Relaxed structures: MoSeO4

Hydrostatic pressure was applied to MoSeO4. The atoms and the lattice relaxed at each pressure.

MoSeO4 (P2/m), spin-polarized, unstable to distortion according to a learned potential, relaxed in PBEsol (VASP):
{"group": "P2/m", "cell": {"a": 4.61, "b": 3.235, "c": 4.614, "beta": 90.35}, "sites": [["Mo", "1h", 0.5, 0.5, 0.5], ["O", "2m", 0.3119, 0, 0.6891], ["O", "2n", 0.2027, 0.5, 0.204], ["Se", "1a", 0, 0, 0]]}

MoSeO4 (P2/m), spin-polarized, unstable to distortion according to a learned potential, relaxed in LDA (CP2K):
{"group": "P2/m", "cell": {"a": 4.59, "b": 3.217, "c": 4.591, "beta": 90.42}, "sites": [["Mo", "1h", 0.5, 0.5, 0.5], ["O", "2m", 0.3121, 0, 0.6881], ["O", "2n", 0.2023, 0.5, 0.2027], ["Se", "1a", 0, 0, 0]]}

MoSeO4 (P2/m), at 2.5 GPa, spin-polarized, relaxed in PBEsol (VASP):
{"group": "P2/m", "cell": {"a": 4.587, "b": 3.228, "c": 4.59, "beta": 90.29}, "sites": [["Mo", "1h", 0.5, 0.5, 0.5], ["O", "2m", 0.3117, 0, 0.6899], ["O", "2n", 0.2018, 0.5, 0.2038], ["Se", "1a", 0, 0, 0]]}

MoSeO4 (P2/m), at 2.5 GPa, spin-polarized, relaxed in LDA (CP2K):
{"group": "P2/m", "cell": {"a": 4.567, "b": 3.211, "c": 4.567, "beta": 90.34}, "sites": [["Mo", "1h", 0.5, 0.5, 0.5], ["O", "2m", 0.3118, 0, 0.6888], ["O", "2n", 0.2015, 0.5, 0.2024], ["Se", "1a", 0, 0, 0]]}

MoSeO4 (P2/m), at 5 GPa, spin-polarized, relaxed in PBEsol (VASP):
{"group": "P2/m", "cell": {"a": 4.563, "b": 3.221, "c": 4.567, "beta": 90.23}, "sites": [["Mo", "1h", 0.5, 0.5, 0.5], ["O", "2m", 0.3114, 0, 0.6905], ["O", "2n", 0.2011, 0.5, 0.2035], ["Se", "1a", 0, 0, 0]]}

MoSeO4 (P2/m), at 5 GPa, spin-polarized, relaxed in LDA (CP2K):
{"group": "P2/m", "cell": {"a": 4.544, "b": 3.206, "c": 4.546, "beta": 90.28}, "sites": [["Mo", "1h", 0.5, 0.5, 0.5], ["O", "2m", 0.3109, 0, 0.6888], ["O", "2n", 0.2015, 0.5, 0.2015], ["Se", "1a", 0, 0, 0]]}

MoSeO4 (P2/m), at 7.5 GPa, spin-polarized, relaxed in PBEsol (VASP):
{"group": "P2/m", "cell": {"a": 4.543, "b": 3.215, "c": 4.544, "beta": 90.18}, "sites": [["Mo", "1h", 0.5, 0.5, 0.5], ["O", "2m", 0.3117, 0, 0.6915], ["O", "2n", 0.1998, 0.5, 0.2037], ["Se", "1a", 0, 0, 0]]}

MoSeO4 (P2/m), at 7.5 GPa, spin-polarized, relaxed in LDA (CP2K):
{"group": "P2/m", "cell": {"a": 4.522, "b": 3.201, "c": 4.525, "beta": 90.22}, "sites": [["Mo", "1h", 0.5, 0.5, 0.5], ["O", "2m", 0.3107, 0, 0.6895], ["O", "2n", 0.2005, 0.5, 0.2015], ["Se", "1a", 0, 0, 0]]}
